Relaxed structures: Y2Co4GaGe3

In Y2Co4GaGe3, one Ga atom in 4 was replaced by Si or In. All runs used one cell of 40 atoms, in which the atoms and the lattice relaxed.

Y2Co4GaGe3 (P-4m2), relaxed in r2SCAN:
{"group": "P-4m2", "cell": {"a": 3.984, "c": 9.751}, "sites": [["Co", "1a", 0, 0, 0], ["Co", "1b", 0.5, 0.5, 0], ["Co", "2g", 0, 0.5, 0.633], ["Ga", "1c", 0.5, 0.5, 0.5], ["Ge", "1d", 0, 0, 0.5], ["Ge", "2g", 0, 0.5, 0.8711], ["Y", "2g", 0, 0.5, 0.2508]]}

Y2Co4GaGe3 (P-4m2), relaxed in PBEsol:
{"group": "P-4m2", "cell": {"a": 3.956, "c": 9.724}, "sites": [["Co", "1a", 0, 0, 0], ["Co", "1b", 0.5, 0.5, 0], ["Co", "2g", 0, 0.5, 0.6338], ["Ga", "1c", 0.5, 0.5, 0.5], ["Ge", "1d", 0, 0, 0.5], ["Ge", "2g", 0, 0.5, 0.8709], ["Y", "2g", 0, 0.5, 0.2508]]}

Y2Co4GaGe3 (P-4m2), relaxed in r2SCAN+rVV10:
{"group": "P-4m2", "cell": {"a": 3.97, "c": 9.725}, "sites": [["Co", "1a", 0, 0, 0], ["Co", "1b", 0.5, 0.5, 0], ["Co", "2g", 0, 0.5, 0.6332], ["Ga", "1c", 0.5, 0.5, 0.5], ["Ge", "1d", 0, 0, 0.5], ["Ge", "2g", 0, 0.5, 0.871], ["Y", "2g", 0, 0.5, 0.2508]]}

Y2Co4GaGe3 (P-4m2), relaxed in HSE06:
{"group": "P-4m2", "cell": {"a": 4.018, "c": 9.501}, "sites": [["Co", "1a", 0, 0, 0], ["Co", "1b", 0.5, 0.5, 0], ["Co", "2g", 0, 0.5, 0.6305], ["Ga", "1c", 0.5, 0.5, 0.5], ["Ge", "1d", 0, 0, 0.5], ["Ge", "2g", 0, 0.5, 0.8725], ["Y", "2g", 0, 0.5, 0.2479]]}

Si substituting for Ga in Y2Co4GaGe3 (P-4m2), 1 in 4, relaxed in r2SCAN:
{"group": "I-4m2", "cell": {"a": 7.965, "c": 19.422}, "sites": [["Co", "2a", 0, 0, 0], ["Co", "2b", 0, 0, 0.5], ["Co", "4f", 0, 0.5, 0.0001], ["Co", "8g", 0.25, 0.25, 0], ["Co", "8i", 0, 0.2483, 0.684], ["Co", "8i", 0, 0.2602, 0.1852], ["Ga", "2d", 0, 0.5, 0.75], ["Ga", "4e", 0, 0, 0.2474], ["Ge", "8h", 0.2495, 0.2505, 0.75], ["Ge", "8i", 0, 0.2493, 0.0651], ["Ge", "8i", 0, 0.25, 0.5646], ["Si", "2c", 0, 0.5, 0.25], ["Y", "8i", 0, 0.2503, 0.8746], ["Y", "8i", 0, 0.2505, 0.3739]]}

Si substituting for Ga in Y2Co4GaGe3 (P-4m2), 1 in 4, relaxed in PBEsol:
{"group": "I-4m2", "cell": {"a": 7.911, "c": 19.361}, "sites": [["Co", "2a", 0, 0, 0], ["Co", "2b", 0, 0, 0.5], ["Co", "4f", 0, 0.5, 0.0002], ["Co", "8g", 0.25, 0.25, 0], ["Co", "8i", 0, 0.2482, 0.6837], ["Co", "8i", 0, 0.2603, 0.1847], ["Ga", "2d", 0, 0.5, 0.75], ["Ga", "4e", 0, 0, 0.2472], ["Ge", "8h", 0.2496, 0.2504, 0.75], ["Ge", "8i", 0, 0.2491, 0.0651], ["Ge", "8i", 0, 0.25, 0.5647], ["Si", "2c", 0, 0.5, 0.25], ["Y", "8i", 0, 0.2504, 0.8746], ["Y", "8i", 0, 0.2505, 0.3738]]}

Si substituting for Ga in Y2Co4GaGe3 (P-4m2), 1 in 4, relaxed in HSE06:
{"group": "I-4m2", "cell": {"a": 8.031, "c": 18.926}, "sites": [["Co", "2a", 0, 0, 0], ["Co", "2b", 0, 0, 0.5], ["Co", "4f", 0, 0.5, 0.0004], ["Co", "8g", 0.2499, 0.2499, 0], ["Co", "8i", 0, 0.2489, 0.685], ["Co", "8i", 0, 0.2608, 0.1868], ["Ga", "2d", 0, 0.5, 0.75], ["Ga", "4e", 0, 0, 0.2473], ["Ge", "8h", 0.249, 0.251, 0.75], ["Ge", "8i", 0, 0.2488, 0.0646], ["Ge", "8i", 0, 0.2499, 0.5637], ["Si", "2c", 0, 0.5, 0.25], ["Y", "8i", 0, 0.2505, 0.8763], ["Y", "8i", 0, 0.2511, 0.375]]}

In substituting for Ga in Y2Co4GaGe3 (P-4m2), 1 in 4, relaxed in r2SCAN:
{"group": "I-4m2", "cell": {"a": 7.978, "c": 19.672}, "sites": [["Co", "2a", 0, 0, 0], ["Co", "2b", 0, 0, 0.5], ["Co", "4f", 0, 0.5, 0.0008], ["Co", "8g", 0.2496, 0.2496, 0], ["Co", "8i", 0, 0.2312, 0.1821], ["Co", "8i", 0, 0.2533, 0.6815], ["Ga", "2d", 0, 0.5, 0.75], ["Ga", "4e", 0, 0, 0.2561], ["Ge", "8h", 0.247, 0.253, 0.75], ["Ge", "8i", 0, 0.2499, 0.0642], ["Ge", "8i", 0, 0.2506, 0.5635], ["In", "2c", 0, 0.5, 0.25], ["Y", "8i", 0, 0.2485, 0.377], ["Y", "8i", 0, 0.2515, 0.8752]]}

In substituting for Ga in Y2Co4GaGe3 (P-4m2), 1 in 4, relaxed in PBEsol:
{"group": "I-4m2", "cell": {"a": 7.924, "c": 19.602}, "sites": [["Co", "2a", 0, 0, 0], ["Co", "2b", 0, 0, 0.5], ["Co", "4f", 0, 0.5, 0.0008], ["Co", "8g", 0.2495, 0.2495, 0], ["Co", "8i", 0, 0.2314, 0.1819], ["Co", "8i", 0, 0.2535, 0.6812], ["Ga", "2d", 0, 0.5, 0.75], ["Ga", "4e", 0, 0, 0.2561], ["Ge", "8h", 0.247, 0.253, 0.75], ["Ge", "8i", 0, 0.2499, 0.0643], ["Ge", "8i", 0, 0.2506, 0.5635], ["In", "2c", 0, 0.5, 0.25], ["Y", "8i", 0, 0.2486, 0.3769], ["Y", "8i", 0, 0.2514, 0.8752]]}

In substituting for Ga in Y2Co4GaGe3 (P-4m2), 1 in 4, relaxed in r2SCAN+rVV10:
{"group": "I-4m2", "cell": {"a": 7.948, "c": 19.631}, "sites": [["Co", "2a", 0, 0, 0], ["Co", "2b", 0, 0, 0.5], ["Co", "4f", 0, 0.5, 0.0008], ["Co", "8g", 0.2495, 0.2495, 0], ["Co", "8i", 0, 0.2305, 0.1822], ["Co", "8i", 0, 0.2537, 0.6813], ["Ga", "2d", 0, 0.5, 0.75], ["Ga", "4e", 0, 0, 0.2565], ["Ge", "8h", 0.2469, 0.2531, 0.75], ["Ge", "8i", 0, 0.2499, 0.0643], ["Ge", "8i", 0, 0.2505, 0.5635], ["In", "2c", 0, 0.5, 0.25], ["Y", "8i", 0, 0.2487, 0.3769], ["Y", "8i", 0, 0.2516, 0.8754]]}

In substituting for Ga in Y2Co4GaGe3 (P-4m2), 1 in 4, relaxed in HSE06:
{"group": "I-4m2", "cell": {"a": 8.052, "c": 19.139}, "sites": [["Co", "2a", 0, 0, 0], ["Co", "2b", 0, 0, 0.5], ["Co", "4f", 0, 0.5, 0.0003], ["Co", "8g", 0.2499, 0.2499, 0], ["Co", "8i", 0, 0.2331, 0.1829], ["Co", "8i", 0, 0.2518, 0.6833], ["Ga", "2d", 0, 0.5, 0.75], ["Ga", "4e", 0, 0, 0.2552], ["Ge", "8h", 0.2479, 0.2521, 0.75], ["Ge", "8i", 0, 0.2508, 0.5633], ["Ge", "8i", 0, 0.2509, 0.0633], ["In", "2c", 0, 0.5, 0.25], ["Y", "8i", 0, 0.2481, 0.3783], ["Y", "8i", 0, 0.2509, 0.8764]]}
